Relaxed structures: Cu3Sn

The outermost plane of Sn on both faces of a (0001) film of Cu3Sn was replaced by Al, In or Sb. The film has 16 atoms in its cell. They relaxed, at the in-plane lattice that an earlier step gave it.

A (0001) film of Cu3Sn, about 8 Å thick, relaxed in PBEsol (VASP):
16
Lattice="5.4951 0 0 -2.7476 4.7589 0 0 0 19.3628" pbc="T T F"
Sn 0 3.173 6.32
Cu 1.276 0.737 6.534
Cu 4.219 0.737 6.534
Cu 2.748 3.285 6.534
Cu 0 1.528 8.634
Sn 2.748 1.586 8.558
Cu -1.424 3.995 8.634
Cu 1.424 3.995 8.634
Cu 1.323 0.764 10.729
Cu 4.172 0.764 10.729
Cu 2.748 3.231 10.729
Sn 0 3.173 10.805
Cu 0 1.474 12.829
Cu -1.471 4.022 12.829
Cu 1.471 4.022 12.829
Sn 2.748 1.586 13.043

A (0001) film of Cu3Sn, about 8 Å thick, relaxed in AM05 (SIESTA):
16
Lattice="5.4951 0 0 -2.7476 4.7589 0 0 0 19.3628" pbc="T T F"
Sn 0 3.173 6.289
Cu 1.286 0.742 6.519
Cu 4.209 0.742 6.519
Cu 2.748 3.274 6.519
Cu 0 1.504 8.613
Sn 2.748 1.586 8.592
Cu -1.445 4.007 8.613
Cu 1.445 4.007 8.613
Cu 1.302 0.752 10.75
Cu 4.193 0.752 10.75
Sn 0 3.173 10.771
Cu 2.748 3.255 10.75
Cu 0 1.485 12.844
Cu -1.462 4.017 12.844
Cu 1.462 4.017 12.844
Sn 2.748 1.586 13.074

A (0001) film of Cu3Sn, about 8 Å thick, with Al for the outermost Sn, relaxed in PBEsol (VASP):
16
Lattice="5.4951 0 0 -2.7476 4.7589 0 0 0 19.7229" pbc="T T F"
Cu 1.288 0.744 6.729
Cu 4.207 0.744 6.729
Al 0 3.173 6.732
Cu 2.748 3.271 6.729
Cu 0 1.521 8.793
Sn 2.748 1.586 8.757
Cu -1.43 3.998 8.793
Cu 1.43 3.998 8.793
Cu 1.317 0.761 10.93
Cu 4.178 0.761 10.93
Cu 2.748 3.238 10.93
Sn 0 3.173 10.966
Cu 0 1.488 12.994
Al 2.748 1.586 12.99
Cu -1.459 4.015 12.994
Cu 1.459 4.015 12.994

A (0001) film of Cu3Sn, about 8 Å thick, with Al for the outermost Sn, relaxed in AM05 (SIESTA):
16
Lattice="5.4951 0 0 -2.7476 4.7589 0 0 0 19.7229" pbc="T T F"
Cu 1.303 0.752 6.705
Cu 4.192 0.752 6.705
Al 0 3.173 6.718
Cu 2.748 3.254 6.705
Cu 0 1.495 8.77
Sn 2.748 1.586 8.796
Cu -1.453 4.011 8.77
Cu 1.453 4.011 8.77
Sn 0 3.173 10.927
Cu 1.295 0.747 10.953
Cu 4.2 0.747 10.953
Cu 2.748 3.264 10.953
Cu 0 1.505 13.018
Al 2.748 1.586 13.005
Cu -1.444 4.006 13.018
Cu 1.444 4.006 13.018

A (0001) film of Cu3Sn, about 8 Å thick, with In for the outermost Sn, relaxed in PBEsol (VASP):
16
Lattice="5.4951 0 0 -2.7476 4.7589 0 0 0 19.7229" pbc="T T F"
In 0 3.173 6.451
Cu 1.287 0.743 6.732
Cu 4.208 0.743 6.732
Cu 2.748 3.272 6.732
Cu 0 1.508 8.802
Sn 2.748 1.586 8.771
Cu -1.442 4.005 8.802
Cu 1.442 4.005 8.802
Cu 1.306 0.754 10.921
Cu 4.189 0.754 10.921
Cu 2.748 3.251 10.921
Sn 0 3.173 10.952
Cu 0 1.486 12.991
Cu -1.46 4.016 12.991
Cu 1.46 4.016 12.991
In 2.748 1.586 13.272

A (0001) film of Cu3Sn, about 8 Å thick, with In for the outermost Sn, relaxed in AM05 (SIESTA):
16
Lattice="5.4951 0 0 -2.7476 4.7589 0 0 0 19.7229" pbc="T T F"
In 0 3.173 6.415
Cu 1.297 0.749 6.716
Cu 4.198 0.749 6.716
Cu 2.748 3.261 6.716
Cu 0 1.487 8.782
Sn 2.748 1.586 8.803
Cu -1.46 4.015 8.782
Cu 1.46 4.015 8.782
Cu 1.288 0.744 10.941
Cu 4.207 0.744 10.941
Sn 0 3.173 10.92
Cu 2.748 3.272 10.941
Cu 0 1.498 13.007
Cu -1.45 4.01 13.007
Cu 1.45 4.01 13.007
In 2.748 1.586 13.308

A (0001) film of Cu3Sn, about 8 Å thick, with Sb for the outermost Sn, relaxed in PBEsol (VASP):
16
Lattice="5.4951 0 0 -2.7476 4.7589 0 0 0 19.7229" pbc="T T F"
Sb 0 3.173 6.483
Cu 1.293 0.746 6.747
Cu 4.202 0.746 6.747
Cu 2.748 3.266 6.747
Cu 0 1.522 8.803
Sn 2.748 1.586 8.795
Cu -1.43 3.998 8.803
Cu 1.43 3.998 8.803
Cu 1.318 0.761 10.92
Cu 4.177 0.761 10.92
Sn 0 3.173 10.928
Cu 2.748 3.237 10.92
Cu 0 1.493 12.976
Cu -1.455 4.013 12.976
Cu 1.455 4.013 12.976
Sb 2.748 1.586 13.24

A (0001) film of Cu3Sn, about 8 Å thick, with Sb for the outermost Sn, relaxed in AM05 (SIESTA):
16
Lattice="5.4951 0 0 -2.7476 4.7589 0 0 0 19.7229" pbc="T T F"
Sb 0 3.173 6.422
Cu 1.303 0.752 6.73
Cu 4.192 0.752 6.73
Cu 2.748 3.254 6.73
Cu 0 1.499 8.781
Sn 2.748 1.586 8.824
Cu -1.449 4.009 8.781
Cu 1.449 4.009 8.781
Cu 1.298 0.75 10.942
Cu 4.197 0.75 10.942
Sn 0 3.173 10.899
Cu 2.748 3.26 10.942
Cu 0 1.504 12.993
Cu -1.445 4.007 12.993
Cu 1.445 4.007 12.993
Sb 2.748 1.586 13.3
